Relaxed structures from a DFT study of Ga on Nb's site in LiNbO3 (R3c)

They can include metastable forms and reference structures, such as a clean host or a free molecule. Learned potentials proposed many of the starting structures, and made any amorphous part.

A periodic cell (GaLi16Nb15O48, charge +4), relaxed in r2SCAN:
80
Lattice="-5.1376 -8.8986 0 -10.2753 0 0 -5.1376 -2.9662 -9.2559" pbc="T T T"
Li -12.827 -7.18 -9.204
Li -10.248 -3.007 -9.226
Nb -13.115 -10.001 -8.823
Nb -15.559 -6.213 -8.704
Nb -17.889 -10.359 -8.612
Nb -10.298 -5.873 -8.532
Li -10.344 -8.825 -8.065
O -9.416 -10.501 -7.821
O -14.515 -10.512 -7.651
O -17.317 -8.827 -7.665
O -9.298 -7.25 -7.65
O -9.619 -4.33 -7.666
O -12.189 -8.831 -7.625
O -14.46 -7.256 -7.607
O -11.971 -6.092 -7.636
O -6.867 -6.121 -7.604
O -11.859 -2.804 -7.62
O -14.952 -4.38 -7.386
Li -7.913 -4.61 -6.884
Li -12.798 -4.422 -6.857
Li -15.425 -8.873 -6.824
O -5.315 -4.761 -6.271
Nb -7.751 -7.466 -6.21
Nb -12.789 -7.403 -6.194
Nb -10.275 -2.928 -6.232
Ga -9.525 -10.644 -6.04
O -6.066 -3.821 -5.771
O -8.695 -8.966 -5.373
O -8.513 -3.187 -5.406
O -16.049 -10.305 -5.309
O -13.846 -8.723 -5.318
O -16.373 -7.624 -5.308
O -8.326 -5.86 -5.333
O -13.487 -5.817 -5.321
O -11.231 -4.275 -5.315
O -13.594 -3.001 -5.304
O -11.044 -10.23 -5.17
O -11.177 -7.524 -5.231
Li -10.265 -5.885 -4.817
Li -12.882 -10.39 -4.713
Li -15.309 -6.112 -4.529
Li -12.66 -1.413 -4.372
Nb -12.938 -4.247 -3.982
Nb -15.375 -8.909 -3.892
Nb -7.82 -4.372 -3.861
Nb -10.398 -8.905 -3.837
O -6.689 -5.736 -3.135
O -4.284 -4.552 -3.058
O -6.768 -9.099 -2.966
O -14.77 -7.322 -3.034
O -9.531 -7.266 -3.046
O -11.921 -5.759 -3.025
O -9.439 -4.522 -3
O -7.035 -2.889 -3.004
O -9.266 -1.373 -3.009
O -12.003 -8.984 -2.91
O -12.169 -2.864 -2.918
O -4.152 -1.226 -2.899
Li -7.631 -7.407 -2.605
Li -10.305 -2.899 -2.365
Li -12.989 -7.378 -2.315
Li -5.143 -2.877 -2.284
Nb -10.452 -6.009 -1.867
Nb -5.178 -5.869 -1.664
Nb -7.746 -1.461 -1.564
Nb -2.545 -1.431 -1.496
O -11.091 -4.413 -0.75
O -13.548 -8.821 -0.689
O -11.244 -7.299 -0.727
O -13.798 -6.104 -0.741
O -8.713 -5.812 -0.723
O -5.821 -4.396 -0.651
O -3.58 -2.79 -0.685
O -6.068 -1.663 -0.695
O -8.345 -8.756 -0.597
O -6.184 -7.182 -0.64
O -8.793 -2.749 -0.605
O -11.2 -1.564 -0.487
Li -5.109 -8.75 -0.026
Li -2.733 -4.452 -0.02

A periodic cell (GaLi16Nb15O48, charge +4), relaxed in r2SCAN:
80
Lattice="-5.1376 -8.8986 0 -10.2753 0 0 -5.1376 -2.9662 -9.2559" pbc="T T T"
Li -7.839 -7.47 -9.182
Li -12.764 -7.241 -9.185
Li -10.09 -3.065 -9.142
Nb -17.563 -10.354 -8.768
Nb -12.949 -10.089 -8.707
Nb -15.514 -6.252 -8.742
Nb -10.237 -5.91 -8.466
O -5.503 -3.204 -8.257
O -14.415 -10.582 -7.625
O -17.283 -8.848 -7.635
O -12.111 -8.806 -7.62
O -14.393 -7.275 -7.615
O -9.247 -7.282 -7.597
O -11.922 -6.081 -7.595
O -6.748 -6.041 -7.609
O -9.527 -4.384 -7.595
O -6.612 -2.85 -7.613
O -11.81 -2.812 -7.601
O -14.976 -3.92 -7.449
Li -15.382 -8.913 -6.844
Li -10.335 -8.769 -6.788
Li -12.7 -4.361 -6.817
Li -7.672 -4.528 -6.748
Nb -12.842 -7.358 -6.188
Nb -7.681 -7.423 -6.19
Nb -10.2 -2.973 -6.174
Ga -5.08 -3.042 -5.547
O -10.911 -10.293 -5.361
O -16.023 -10.318 -5.315
O -13.794 -8.754 -5.308
O -8.666 -8.789 -5.326
O -16.273 -7.6 -5.313
O -11.156 -7.602 -5.293
O -8.343 -5.887 -5.277
O -13.524 -5.832 -5.306
O -11.219 -4.322 -5.292
O -13.585 -3.122 -5.275
O -8.537 -3.142 -5.282
O -6.123 -4.442 -5.186
Li -10.235 -5.938 -4.907
Li -12.819 -10.369 -4.682
Li -17.891 -10.341 -4.665
Li -15.382 -5.991 -4.574
Nb -10.297 -8.985 -3.957
Nb -15.376 -8.884 -3.943
Nb -12.842 -4.39 -3.893
Nb -7.567 -4.446 -3.882
O -11.898 -9.066 -2.97
O -6.735 -9.134 -2.969
O -9.488 -7.385 -3.023
O -11.853 -5.86 -2.986
O -9.399 -4.554 -3.003
O -4.201 -4.629 -2.955
O -4.131 -1.387 -2.993
O -14.77 -7.365 -2.936
O -6.729 -5.811 -2.886
O -12.103 -2.919 -2.948
O -7.003 -2.902 -2.931
O -9.24 -1.256 -2.9
Li -12.897 -7.449 -2.493
Li -10.213 -2.853 -2.521
Li -7.585 -7.491 -2.419
Li -5.129 -2.978 -2.142
Nb -10.185 -5.943 -1.963
Nb -2.625 -1.493 -1.596
Nb -5.116 -5.89 -1.53
Nb -7.641 -1.465 -1.532
Li -15.356 -8.881 -1.098
O -8.285 -8.833 -0.656
O -11.017 -7.354 -0.691
O -8.607 -5.945 -0.692
O -11.047 -4.537 -0.671
O -5.786 -4.36 -0.651
O -3.551 -2.854 -0.672
O -11.15 -1.688 -0.667
O -13.466 -8.812 -0.608
O -6.121 -7.282 -0.646
O -13.758 -6.192 -0.565
O -8.712 -2.745 -0.57
O -5.981 -1.647 -0.646

A periodic cell (GaLi16Nb15O48, charge +1, atomic moments summing to 0.9 μB), relaxed in r2SCAN:
80
Lattice="-5.1376 -8.8986 0 -10.2753 0 0 -5.1376 -2.9662 -9.2559" pbc="T T T"
Li -17.919 -7.409 -9.25
Li -12.835 -7.381 -9.228
Li -10.263 -2.996 -9.23
Nb -12.858 -10.369 -8.554
Nb -10.238 -5.944 -8.57
Nb -17.939 -10.361 -8.54
Nb -15.38 -5.846 -8.531
O -14.541 -10.561 -7.669
O -9.339 -10.428 -7.651
O -17.232 -8.814 -7.667
O -14.403 -7.244 -7.657
O -11.93 -6.142 -7.688
O -6.789 -6.076 -7.692
O -9.62 -4.39 -7.652
O -6.823 -2.9 -7.674
O -12.166 -8.862 -7.636
O -9.242 -7.263 -7.642
O -14.736 -4.29 -7.646
O -11.889 -2.852 -7.621
Li -12.811 -4.515 -7.084
Li -7.752 -4.466 -6.957
Li -15.371 -8.874 -6.942
Li -10.243 -8.825 -6.921
Ga -5.252 -2.725 -6.724
Nb -12.841 -7.396 -6.254
Nb -7.622 -7.412 -6.254
Nb -10.266 -2.954 -6.227
O -10.947 -10.227 -5.449
O -13.807 -8.762 -5.351
O -11.158 -7.553 -5.369
O -13.519 -5.8 -5.375
O -8.253 -5.804 -5.368
O -11.365 -4.283 -5.358
O -16.087 -10.318 -5.347
O -8.635 -8.716 -5.338
O -16.249 -7.584 -5.341
O -5.997 -4.387 -5.262
O -8.602 -3.174 -5.339
O -4.97 -3.428 -4.955
Li -10.167 -5.983 -4.659
Li -7.63 -1.524 -4.675
Li -7.597 -10.189 -4.483
Li -15.343 -6.017 -4.539
Nb -10.291 -8.911 -3.975
Nb -15.355 -8.918 -3.911
Nb -12.767 -4.616 -3.856
Nb -7.756 -4.481 -3.855
O -12.254 -2.927 -3.152
O -9.593 -7.345 -3.068
O -7.016 -2.918 -3.059
O -4.115 -1.357 -3.1
O -11.938 -9.088 -3.045
O -6.778 -9.097 -3.042
O -14.715 -7.388 -2.999
O -11.851 -5.922 -2.969
O -6.726 -5.811 -2.982
O -4.189 -4.733 -2.994
O -9.446 -4.627 -3.04
O -9.272 -1.382 -3.014
Li -5.095 -3.011 -2.643
Li -7.695 -7.456 -2.351
Li -10.313 -2.966 -2.28
Li -12.852 -7.499 -2.236
Nb -10.231 -5.968 -1.559
Nb -5.126 -5.939 -1.555
Nb -7.653 -1.498 -1.612
Nb -2.603 -1.492 -1.625
O -11.165 -1.711 -0.794
O -8.402 -8.855 -0.748
O -13.473 -8.836 -0.733
O -11.22 -7.327 -0.683
O -6.114 -7.332 -0.7
O -13.708 -6.115 -0.704
O -8.544 -6.103 -0.72
O -10.913 -4.418 -0.719
O -5.823 -4.42 -0.687
O -3.54 -2.872 -0.733
O -8.672 -2.82 -0.696
O -5.999 -1.661 -0.719
Li -15.382 -8.942 -0.349

A periodic cell (GaLi38Nb37O114, charge -2), relaxed in r2SCAN:
190
Lattice="7.7065 10.3818 4.6279 12.8441 -1.4831 -4.6279 -5.1376 11.8649 -4.6279" pbc="T T T"
Li 7.705 10.382 -9.13
O 8.353 8.958 -7.626
O 6.148 10.537 -7.625
O 8.618 11.658 -7.623
Li 5.218 8.923 -6.904
Li 10.214 8.962 -6.902
Li 7.687 13.271 -6.903
Ga 7.705 10.385 -6.272
Nb 10.272 5.937 -6.239
Nb 2.572 10.386 -6.239
Nb 10.275 14.829 -6.24
O 12.164 3.02 -5.37
O 9.279 4.563 -5.371
O 6.802 5.758 -5.379
O 11.951 5.751 -5.372
O 4.443 7.465 -5.371
O 1.571 9.026 -5.371
O 11.866 9.016 -5.37
O -0.9 10.206 -5.369
O 1.88 11.932 -5.371
O 12.164 11.914 -5.38
O 4.153 13.48 -5.379
O 6.811 14.671 -5.371
O 11.961 14.657 -5.371
O 9.597 16.376 -5.372
O 11.855 17.925 -5.37
O 9.584 7.439 -5.338
O 6.667 9.043 -5.345
O 4.218 10.231 -5.338
O 9.387 10.154 -5.346
O 7.065 11.954 -5.344
O 9.317 13.481 -5.34
Li 7.686 7.46 -4.684
Li 10.247 11.829 -4.69
Li 5.183 11.864 -4.685
Li 10.278 2.964 -4.618
Li 2.59 7.444 -4.614
Li 12.811 7.423 -4.614
Li -0.006 11.867 -4.617
Li 7.718 16.285 -4.614
Li 12.846 16.321 -4.617
Nb 5.254 8.917 -3.991
Nb 10.203 8.993 -3.991
Nb 7.662 13.241 -3.991
Nb 10.298 -0.022 -3.892
Nb 7.7 4.464 -3.935
Nb 12.879 4.455 -3.946
Nb -0.016 8.868 -3.945
Nb -2.603 13.342 -3.892
Nb 2.582 13.349 -3.935
Nb 12.835 13.338 -3.935
Nb 10.254 17.829 -3.946
Nb 15.422 17.831 -3.892
O 10.96 1.554 -3.058
O 8.696 3.099 -3.061
O 13.841 3.077 -3.054
O 6.026 4.276 -3.057
O 11.184 4.279 -3.067
O 8.394 5.993 -3.051
O 13.536 5.993 -3.057
O 0.989 7.532 -3.056
O 11.286 7.574 -3.071
O -1.689 8.725 -3.053
O 3.483 8.689 -3.072
O 0.68 10.426 -3.067
O -1.568 11.982 -3.057
O 3.56 11.984 -3.05
O 13.836 11.983 -3.057
O 0.902 13.169 -3.061
O 11.165 13.176 -3.05
O 3.257 14.893 -3.058
O 8.35 14.891 -3.072
O 13.521 14.883 -3.062
O 11.255 16.449 -3.067
O 8.594 17.629 -3.056
O 13.726 17.616 -3.058
O 10.968 19.35 -3.054
O 8.596 -0.173 -3.049
O 5.829 1.544 -3.049
O 3.561 3.081 -3.049
O 3.262 5.97 -3.044
O 6.138 7.521 -3.036
O 8.592 8.724 -3.021
O 13.751 8.741 -3.043
O 5.826 10.447 -3.021
O 16.104 10.445 -3.05
O 10.971 10.457 -3.037
O 8.701 11.982 -3.021
O 6.011 13.174 -3.036
O 16.3 13.177 -3.048
O -1.881 14.892 -3.05
O 0.99 16.43 -3.048
O 6.106 16.441 -3.043
O 16.404 16.433 -3.049
O 3.454 17.625 -3.049
Li 10.288 5.967 -2.356
Li 2.591 10.356 -2.356
Li 10.24 14.828 -2.356
Li 7.717 1.492 -2.315
Li 0.019 5.936 -2.303
Li 5.143 5.933 -2.31
Li 15.402 5.951 -2.303
Li 7.707 10.383 -2.301
Li 12.843 10.389 -2.31
Li 0.001 14.821 -2.315
Li 5.133 14.83 -2.309
Li 15.402 14.838 -2.314
Li 7.697 19.266 -2.303
Nb 12.779 7.429 -1.652
Nb 2.611 7.468 -1.653
Nb 7.728 16.255 -1.652
Nb -0.002 2.96 -1.608
Nb 5.134 2.961 -1.605
Nb 10.29 2.988 -1.629
Nb 7.704 7.414 -1.615
Nb 17.989 7.42 -1.608
Nb 0.01 11.844 -1.628
Nb 5.137 11.87 -1.615
Nb 10.279 11.866 -1.615
Nb 15.42 11.867 -1.605
Nb 2.564 16.322 -1.605
Nb 12.82 16.318 -1.628
Nb 5.131 20.77 -1.608
O 1.583 6.078 -0.758
O 14.498 7.235 -0.757
O 7.039 17.841 -0.757
O 1.877 0.057 -0.72
O 4.146 1.606 -0.735
O 1.673 2.781 -0.724
O 6.819 2.797 -0.74
O 4.455 4.513 -0.736
O 9.584 4.519 -0.745
O 6.72 6.047 -0.729
O 11.844 6.05 -0.738
O 4.258 7.243 -0.728
O 9.381 7.246 -0.737
O 1.884 8.968 -0.738
O 7.021 8.957 -0.727
O 12.151 8.968 -0.728
O 17.308 8.96 -0.724
O 4.151 10.503 -0.737
O 9.285 10.503 -0.727
O 14.417 10.503 -0.736
O 19.564 10.498 -0.72
O 1.688 11.691 -0.744
O 6.814 11.692 -0.726
O 11.955 11.698 -0.729
O 17.088 11.69 -0.736
O 4.444 13.406 -0.729
O 9.587 13.404 -0.737
O 14.721 13.408 -0.74
O 1.579 14.946 -0.74
O 6.71 14.941 -0.728
O 11.847 14.943 -0.744
O 4.248 16.136 -0.735
O 9.391 16.135 -0.737
O 1.884 17.856 -0.736
O 4.138 19.41 -0.724
O 1.678 20.596 -0.72
Li 7.707 4.448 0.007
Li 2.572 4.462 -0.009
Li 5.138 8.905 0.005
Li 10.271 8.899 0.005
Li 15.402 8.898 -0.008
Li 7.71 13.347 0.005
Li 2.565 13.351 0.007
Li 12.846 13.353 0.007
Li 5.145 17.791 -0.009
Nb 5.14 5.936 0.704
Nb 10.27 5.932 0.697
Nb 2.569 10.389 0.697
Nb 7.706 10.384 0.703
Nb 12.841 10.385 0.704
Nb 5.137 14.83 0.704
Nb 10.279 14.83 0.698
O 3.463 5.768 1.575
O 5.832 7.479 1.583
O 10.948 7.48 1.578
O 3.571 9.028 1.578
O 8.693 9.02 1.584
O 13.825 9.018 1.575
O 6.032 10.212 1.584
O 11.159 10.213 1.584
O 8.396 11.92 1.583
O 6.128 13.46 1.584
O 8.6 14.644 1.579
O 5.83 16.366 1.575
Li 7.707 7.412 2.341
Li 5.132 11.869 2.341
Li 10.28 11.87 2.341

A periodic cell (GaLi38Nb37O114), relaxed in r2SCAN:
190
Lattice="7.7065 10.3818 4.6279 12.8441 -1.4831 -4.6279 -5.1376 11.8649 -4.6279" pbc="T T T"
Li 7.708 10.312 -9.204
O 8.277 8.968 -7.669
O 6.132 10.54 -7.658
O 8.925 11.597 -7.337
Li 10.162 9.022 -7.036
Li 5.158 8.872 -6.925
Li 7.731 13.315 -6.832
Nb 10.295 5.991 -6.274
Ga 7.41 10.374 -6.259
Nb 2.584 10.382 -6.234
Nb 10.303 14.857 -6.236
O 9.28 10.785 -6.112
O 12.181 3.031 -5.367
O 9.302 4.625 -5.368
O 6.824 5.765 -5.366
O 4.437 7.443 -5.352
O 9.594 7.598 -5.412
O 1.586 9.021 -5.365
O 11.787 9.068 -5.367
O -0.878 10.201 -5.377
O 1.902 11.936 -5.371
O 12.18 11.924 -5.398
O 4.156 13.484 -5.373
O 6.823 14.688 -5.362
O 11.979 14.664 -5.363
O 9.623 16.41 -5.373
O 11.875 17.922 -5.356
O 11.939 5.797 -5.348
O 6.656 8.988 -5.326
O 4.235 10.22 -5.338
O 6.968 11.993 -5.349
O 9.3 13.546 -5.337
Li 7.701 7.478 -4.673
Li 10.273 11.925 -4.721
Li 10.296 2.995 -4.633
Li 2.582 7.416 -4.615
Li 12.898 7.42 -4.642
Li 0.065 11.825 -4.644
Li 5.142 11.883 -4.63
Li 7.743 16.283 -4.591
Li 12.867 16.314 -4.614
Nb 7.76 4.478 -3.959
Nb 7.645 13.246 -3.981
Nb -2.343 13.394 -4.035
Nb 10.278 0.025 -3.918
Nb 12.883 4.453 -3.929
Nb 10.355 8.759 -3.881
Nb 0.009 8.869 -3.948
Nb 5.217 8.908 -3.947
Nb 2.602 13.349 -3.926
Nb 12.859 13.346 -3.931
Nb 10.307 17.787 -3.898
Nb 15.4 17.821 -3.898
O 10.917 10.424 -3.159
O 8.602 -0.168 -3.055
O 5.843 1.551 -3.087
O 10.987 1.556 -3.059
O 3.577 3.067 -3.054
O 8.714 3.102 -3.073
O 13.863 3.084 -3.053
O 6.052 4.296 -3.065
O 11.193 4.276 -3.062
O 8.43 6.005 -3.061
O 0.992 7.519 -3.052
O -1.682 8.744 -3.069
O 3.465 8.68 -3.063
O 8.618 8.748 -3.104
O 13.721 8.701 -3.066
O -1.473 11.974 -3.138
O 8.705 11.952 -3.078
O 13.85 11.978 -3.055
O 0.922 13.177 -3.051
O 11.174 13.154 -3.074
O -1.804 14.921 -3.064
O 3.275 14.895 -3.057
O 8.342 14.882 -3.053
O 1.015 16.433 -3.059
O 13.703 17.59 -3.057
O 3.268 5.959 -3.034
O 13.55 5.994 -3.03
O 11.271 7.449 -2.994
O 6.152 7.523 -3.025
O 0.701 10.409 -3.045
O 5.817 10.439 -3.005
O 16.1 10.438 -3.048
O 3.567 11.989 -3.032
O 6.008 13.18 -3.005
O 16.319 13.179 -3.04
O 13.542 14.869 -3.045
O 6.12 16.447 -3.028
O 11.269 16.403 -3.044
O 16.415 16.446 -3.037
O 3.473 17.629 -3.045
O 8.626 17.623 -3.046
O 10.99 19.34 -3.034
Li 7.728 1.484 -2.317
Li 0.026 5.928 -2.301
Li 10.285 5.877 -2.253
Li 15.447 5.934 -2.306
Li 5.154 5.958 -2.312
Li 2.596 10.355 -2.332
Li 7.719 10.372 -2.318
Li 12.838 10.376 -2.339
Li 0.053 14.843 -2.289
Li 5.145 14.835 -2.289
Li 10.245 14.799 -2.344
Li 15.425 14.843 -2.318
Li 7.714 19.27 -2.3
Nb 5.217 3.04 -1.681
Nb -0.002 2.958 -1.603
Nb 10.304 2.98 -1.617
Nb 2.609 7.448 -1.642
Nb 7.721 7.419 -1.62
Nb 12.919 7.398 -1.563
Nb 17.991 7.423 -1.608
Nb 0.019 11.865 -1.637
Nb 5.15 11.874 -1.587
Nb 10.27 11.851 -1.649
Nb 15.42 11.865 -1.612
Nb 2.582 16.323 -1.606
Nb 7.736 16.253 -1.638
Nb 12.844 16.308 -1.6
Nb 5.143 20.772 -1.595
O 4.222 1.598 -0.774
O 6.839 2.806 -0.753
O 9.61 4.527 -0.75
O 9.408 7.246 -0.75
O 11.958 11.645 -0.79
O 1.902 0.069 -0.695
O 4.476 4.508 -0.749
O 11.903 6.05 -0.701
O 1.571 6.082 -0.742
O 6.747 6.058 -0.733
O 4.266 7.232 -0.737
O 14.58 7.269 -0.709
O 12.172 8.944 -0.746
O 1.9 8.963 -0.74
O 7.046 8.961 -0.741
O 17.321 8.97 -0.733
O 4.142 10.505 -0.721
O 9.293 10.49 -0.748
O 14.441 10.498 -0.738
O 19.595 10.49 -0.704
O 1.672 11.678 -0.73
O 6.828 11.694 -0.718
O 17.11 11.699 -0.746
O 4.457 13.406 -0.696
O 9.601 13.375 -0.748
O 14.751 13.413 -0.739
O 1.593 14.946 -0.741
O 6.721 14.946 -0.701
O 11.864 14.919 -0.736
O 4.262 16.137 -0.721
O 9.406 16.109 -0.732
O 1.886 17.847 -0.748
O 7.059 17.837 -0.746
O 4.151 19.417 -0.718
O 1.686 20.58 -0.748
O 1.661 2.757 -0.644
Li 2.58 4.492 -0.004
Li 7.737 4.458 0.016
Li 5.154 8.904 -0.002
Li 10.288 8.899 0.015
Li 15.447 8.92 0.031
Li 2.575 13.349 0.01
Li 7.722 13.344 0.013
Li 12.854 13.321 -0.042
Li 5.155 17.802 -0.018
Nb 5.161 5.942 0.706
Nb 10.288 5.942 0.711
Nb 2.577 10.379 0.704
Nb 7.724 10.382 0.705
Nb 12.851 10.379 0.694
Nb 5.148 14.845 0.715
Nb 10.297 14.822 0.697
O 3.482 5.777 1.566
O 5.84 7.482 1.574
O 10.964 7.485 1.585
O 3.569 9.02 1.583
O 8.712 9.024 1.588
O 13.841 9.021 1.572
O 6.044 10.208 1.574
O 11.179 10.213 1.579
O 8.407 11.921 1.593
O 6.141 13.477 1.612
O 8.628 14.625 1.596
O 5.826 16.392 1.607
Li 7.716 7.419 2.336
Li 5.137 11.861 2.318
Li 10.292 11.861 2.271

A periodic cell (GaLi38Nb37O114, charge +2), relaxed in r2SCAN:
190
Lattice="7.7065 10.3818 4.6279 12.8441 -1.4831 -4.6279 -5.1376 11.8649 -4.6279" pbc="T T T"
O 5.92 10.397 -7.799
O 8.443 8.958 -7.654
O 8.581 11.727 -7.653
Li 10.32 8.83 -7.068
Li 4.996 8.863 -7.026
Li 7.75 13.402 -7.005
Ga 7.51 10.395 -6.934
Nb 10.274 5.946 -6.248
Nb 2.549 10.393 -6.241
Nb 10.28 14.833 -6.242
O 12.139 3.041 -5.362
O 9.282 4.601 -5.359
O 4.559 7.544 -5.397
O 9.591 7.566 -5.388
O 1.573 9.015 -5.356
O 11.713 9.095 -5.379
O -0.89 10.212 -5.355
O 4.244 10.192 -5.38
O 1.86 11.914 -5.35
O 12.137 11.954 -5.351
O 4.125 13.428 -5.355
O 9.277 13.454 -5.371
O 6.815 14.499 -5.401
O 11.95 14.668 -5.355
O 9.577 16.362 -5.353
O 11.845 17.907 -5.352
O 6.841 5.771 -5.344
O 11.933 5.782 -5.343
O 6.967 9.272 -5.281
O 7.126 11.56 -5.298
Li 10.265 2.998 -4.65
Li 2.575 7.4 -4.665
O 7.737 10.358 -4.677
Li 7.753 7.429 -4.588
Li 12.887 7.413 -4.649
Li 5.106 11.814 -4.576
Li -0.018 11.868 -4.627
Li 7.684 16.298 -4.637
Li 12.85 16.332 -4.633
Li 10.352 12.046 -4.48
Nb 10.184 0.031 -3.987
Nb 7.7 4.44 -3.917
Nb 12.831 4.448 -3.914
Nb 10.351 8.744 -3.861
Nb 0.018 8.903 -3.92
Nb 5.056 8.9 -3.902
Nb 2.549 13.35 -3.917
Nb -2.585 13.358 -3.934
Nb 7.734 13.403 -3.909
Nb 12.865 13.379 -3.928
Nb 10.268 17.77 -3.911
Nb 15.416 17.813 -3.936
O 8.536 -0.162 -3.07
O 5.795 1.541 -3.06
O 3.554 3.094 -3.053
O 8.713 3.056 -3.058
O 3.249 6.011 -3.061
O 6.146 7.567 -3.087
O -1.674 8.706 -3.062
O 8.634 8.672 -3.052
O 13.692 8.694 -3.066
O 10.881 10.434 -3.146
O 16.07 10.439 -3.058
O 8.733 12.015 -3.066
O 13.829 11.991 -3.057
O 6.042 13.134 -3.083
O 16.296 13.173 -3.057
O -1.892 14.887 -3.052
O 3.238 14.886 -3.05
O 6.142 16.412 -3.056
O 10.909 19.337 -3.05
O 10.974 1.459 -3.025
O 13.84 3.093 -3.049
O 11.168 4.229 -3.029
O 6.032 4.269 -3.045
O 8.399 5.963 -3.035
O 13.528 5.978 -3.03
O 11.269 7.422 -2.999
O 0.98 7.53 -3.037
O 3.416 8.738 -3.036
O 0.652 10.442 -3.018
O 5.748 10.437 -3.034
O -1.627 11.983 -3.04
O 3.528 11.994 -3.031
O 0.854 13.171 -3.043
O 11.192 13.187 -3.044
O 8.414 14.894 -3.035
O 13.554 14.923 -3.044
O 0.992 16.443 -3.05
O 11.287 16.446 -3.023
O 16.4 16.458 -3.045
O 3.461 17.615 -3.049
O 8.591 17.61 -3.04
O 13.757 17.665 -3.034
Li 7.696 10.372 -2.428
Li 7.659 1.482 -2.308
Li -0.02 5.938 -2.31
Li 5.135 5.941 -2.321
Li 15.414 5.91 -2.315
Li 2.533 10.398 -2.277
Li 12.815 10.373 -2.339
Li 5.135 14.818 -2.319
Li 10.301 14.843 -2.277
Li 15.441 14.836 -2.308
Li -0.002 14.855 -2.319
Li 7.711 19.278 -2.308
Li 10.26 5.849 -2.244
Nb 10.238 2.915 -1.624
Nb -0.021 2.99 -1.623
Nb 5.119 2.964 -1.609
Nb 2.547 7.392 -1.596
Nb 7.701 7.406 -1.609
Nb 12.889 7.392 -1.567
Nb 17.945 7.406 -1.624
Nb -0.026 11.912 -1.619
Nb 5.127 11.866 -1.603
Nb 10.262 11.855 -1.611
Nb 15.374 11.864 -1.63
Nb 2.57 16.329 -1.612
Nb 7.69 16.336 -1.589
Nb 12.886 16.306 -1.612
Nb 5.156 20.76 -1.624
O 1.895 0.071 -0.765
O 6.699 6.045 -0.75
O 7.015 8.949 -0.75
O 12.15 8.937 -0.75
O 17.247 8.962 -0.796
O 19.52 10.52 -0.77
O 11.956 11.66 -0.779
O 17.072 11.71 -0.751
O 1.661 20.573 -0.764
O 4.128 1.606 -0.724
O 1.646 2.789 -0.728
O 6.803 2.778 -0.745
O 4.438 4.504 -0.737
O 9.621 4.46 -0.722
O 1.557 6.038 -0.728
O 11.865 6.036 -0.715
O 4.236 7.236 -0.746
O 9.378 7.206 -0.727
O 14.554 7.239 -0.722
O 1.877 8.954 -0.738
O 4.118 10.518 -0.718
O 9.287 10.487 -0.748
O 14.415 10.495 -0.742
O 1.618 11.676 -0.719
O 6.809 11.695 -0.746
O 4.451 13.425 -0.749
O 9.604 13.402 -0.731
O 14.723 13.413 -0.742
O 1.571 14.957 -0.74
O 6.712 14.956 -0.734
O 11.867 14.989 -0.72
O 9.382 16.137 -0.738
O 4.245 16.154 -0.735
O 1.887 17.862 -0.723
O 7.007 17.868 -0.73
O 4.146 19.419 -0.733
Li 2.554 4.444 0.01
Li 7.698 4.44 0.001
Li 5.126 8.895 -0.004
Li 10.27 8.885 0.004
Li 15.398 8.888 0.016
Li 2.567 13.346 -0.01
Li 12.832 13.339 0.002
Li 7.697 13.352 0
Li 5.133 17.817 0.013
Nb 5.13 5.928 0.696
Nb 10.28 5.924 0.713
Nb 2.55 10.372 0.709
Nb 7.698 10.378 0.673
Nb 12.834 10.377 0.693
Nb 5.122 14.843 0.697
Nb 10.265 14.84 0.708
O 3.453 5.746 1.584
O 5.802 7.473 1.565
O 10.961 7.466 1.583
O 3.54 9.003 1.57
O 8.688 9.033 1.585
O 13.815 9.015 1.583
O 6.036 10.194 1.577
O 11.156 10.199 1.557
O 8.365 11.912 1.587
O 6.12 13.483 1.565
O 8.589 14.661 1.578
O 5.799 16.388 1.601
Li 7.684 7.434 2.304
Li 5.135 11.862 2.275
Li 10.255 11.851 2.312
Li 7.691 10.391 4.031
